NaCoOTe (R3m)

The starting structure is that of NaCoO2 (R-3m), with 1/2 of the O replaced by Te in one ordered arrangement.

Method
The geometry is from PBEsol (our DFT code, 420 eV cutoff) under symmetry constraints. Values from the machine-learned potential SevenNet-l3i5 follow a separate relaxation.

Computing times, on virtual CPUs of a shared Intel Xeon (Granite Rapids) server
Method | k-points | One run
PBEsol (our DFT code) | 12×12×12 | 63 s on 6 CPUs
SevenNet-l3i5 | n/a | under 1 s on 1 CPU
One run is the wall time to compute the 4-atom cell from scratch, at fixed geometry with those k-points, plus any analysis of its bands, orbitals and charges, which differs between methods.

The density of states is a broadened average over interpolated bands, and can be 20% or more from the value at the Fermi level itself. The Fermi velocity is from interpolated bands, which at times puts it 10 to 20% too low. Bulk NaCoOTe was computed with parallel spins. At its relaxed geometry under PBEsol, the lower of two antiparallel starts ends within 15 meV per magnetic atom, so the true order is left open.

Structure
Trigonal, R3m (No. 160, hexagonal axes), with a = 3.270 Å, c = 20.252 Å
O 3a (0, 0, 0.7647)
Na 3a (0, 0, 0.0314)
Co 3a (0, 0, 0.4738)
Te 3a (0, 0, 0.2301)

Properties
Formation energy (eV/atom): PBEsol gives −0.583
Spin moment per atom (μB): PBEsol gives 0.48
Volume per atom (Å³): PBEsol gives 15.63, SevenNet-l3i5 gives 17.12
Bulk modulus (GPa): SevenNet-l3i5 gives 52
Density of states at E_F (states/eV per atom): PBEsol gives 0.69
Highest phonon at Γ (cm⁻¹): PBEsol gives 367, SevenNet-l3i5 gives 338
Mean Fermi velocity (10⁵ m/s): PBEsol gives 2.3

It has no band gap in PBEsol, and the states at the Fermi level are mainly Co d. Local-orbital PBE in the program CP2K has no result, as it failed a test of convergence. r2SCAN in our DFT code has no result, as it didn't converge within the allowed steps.

Stability
At 0 K, PBEsol finds no imaginary vibration at the zone centre.